CsInSn2O6 (P4/mmm)

CsInSn2O6 was built from KYHf2O6 (P4/mmm; itself made from SrTiO3 by substitution) by replacing K by Cs, then replacing Y by In, then replacing Hf by Sn.

Method
VASP relaxed the cell in PBE, with PBE PAW potentials (O, In_d, Sn_d, Cs_sv), a 520 eV cutoff, Gaussian smearing of 0.1 eV. A copy was also relaxed with the machine-learned potential SevenNet-l3i5.

Computing times, on virtual CPUs of a shared server
Method | k-points | One run
PBE (VASP) | 7×7×4 | 2.2 min on 1 CPU
r2SCAN (VASP) | 7×7×4 | 5.3 min on 1 CPU
SevenNet-l3i5 | n/a | under 1 s on 1 CPU
One run is the wall time to compute the 10-atom cell from scratch, at fixed geometry with those k-points, plus any analysis of its bands, orbitals and charges, which differs between methods.

A machine-learned potential finds that this structure, once disturbed, distorts and gains at least 134 meV per atom.

Structure
Tetragonal, P4/mmm (No. 123), with a = 4.163 Å, c = 8.126 Å
O 4i (0, 1/2, 0.202), 1c (1/2, 1/2, 0), 1d (1/2, 1/2, 1/2)
Cs 1b (0, 0, 1/2)
In 1a (0, 0, 0)
Sn 2h (1/2, 1/2, 0.244)

Properties
Formation energy (eV/atom): PBE gives −1.274, SevenNet-l3i5 gives −1.281
Volume per atom (Å³): PBE gives 14.09, SevenNet-l3i5 gives 14.12

It has no band gap in PBE, and the states at the Fermi level are mainly O p.

Stability
At 0 K, SevenNet-l3i5 finds it unstable, with imaginary vibration at the zone centre (down to 160i cm⁻¹).